Relaxed structures: YNbSe2Te2

Hydrostatic pressure was applied to YNbSe2Te2. The atoms and the lattice relaxed at each pressure.

YNbSe2Te2 (P-6m2), at 2 GPa, relaxed in r2SCAN+D3(BJ) (VASP):
{"group": "P-6m2", "cell": {"a": 3.855, "c": 12.177}, "sites": [["Nb", "1f", "2/3", "1/3", 0.5], ["Se", "2i", "2/3", "1/3", 0.1376], ["Te", "2h", "1/3", "2/3", 0.3582], ["Y", "1c", "1/3", "2/3", 0]]}

YNbSe2Te2 (P-6m2), at 2 GPa, relaxed in rev-vdW-DF2 (VASP):
{"group": "P-6m2", "cell": {"a": 3.838, "c": 12.167}, "sites": [["Nb", "1f", "2/3", "1/3", 0.5], ["Se", "2i", "2/3", "1/3", 0.14], ["Te", "2h", "1/3", "2/3", 0.3566], ["Y", "1c", "1/3", "2/3", 0]]}

YNbSe2Te2 (P-6m2), at 4 GPa, relaxed in r2SCAN+D3(BJ) (VASP):
{"group": "P-6m2", "cell": {"a": 3.806, "c": 12.041}, "sites": [["Nb", "1f", "2/3", "1/3", 0.5], ["Se", "2i", "2/3", "1/3", 0.1407], ["Te", "2h", "1/3", "2/3", 0.3561], ["Y", "1c", "1/3", "2/3", 0]]}

YNbSe2Te2 (P-6m2), at 4 GPa, relaxed in rev-vdW-DF2 (VASP):
{"group": "P-6m2", "cell": {"a": 3.786, "c": 12.062}, "sites": [["Nb", "1f", "2/3", "1/3", 0.5], ["Se", "2i", "2/3", "1/3", 0.1427], ["Te", "2h", "1/3", "2/3", 0.3546], ["Y", "1c", "1/3", "2/3", 0]]}

YNbSe2Te2 (P-6m2), at 6 GPa, relaxed in r2SCAN+D3(BJ) (VASP):
{"group": "P-6m2", "cell": {"a": 3.76, "c": 11.954}, "sites": [["Nb", "1f", "2/3", "1/3", 0.5], ["Se", "2i", "2/3", "1/3", 0.143], ["Te", "2h", "1/3", "2/3", 0.3545], ["Y", "1c", "1/3", "2/3", 0]]}

YNbSe2Te2 (P-6m2), at 6 GPa, relaxed in rev-vdW-DF2 (VASP):
{"group": "P-6m2", "cell": {"a": 3.738, "c": 12.004}, "sites": [["Nb", "1f", "2/3", "1/3", 0.5], ["Se", "2i", "2/3", "1/3", 0.1447], ["Te", "2h", "1/3", "2/3", 0.353], ["Y", "1c", "1/3", "2/3", 0]]}

YNbSe2Te2 (P-6m2), at 8 GPa, relaxed in r2SCAN+D3(BJ) (VASP):
{"group": "P-6m2", "cell": {"a": 3.72, "c": 11.893}, "sites": [["Nb", "1f", "2/3", "1/3", 0.5], ["Se", "2i", "2/3", "1/3", 0.1447], ["Te", "2h", "1/3", "2/3", 0.3531], ["Y", "1c", "1/3", "2/3", 0]]}

YNbSe2Te2 (P-6m2), at 8 GPa, relaxed in rev-vdW-DF2 (VASP):
{"group": "P-6m2", "cell": {"a": 3.686, "c": 12.004}, "sites": [["Nb", "1f", "2/3", "1/3", 0.5], ["Se", "2i", "2/3", "1/3", 0.1463], ["Te", "2h", "1/3", "2/3", 0.3516], ["Y", "1c", "1/3", "2/3", 0]]}
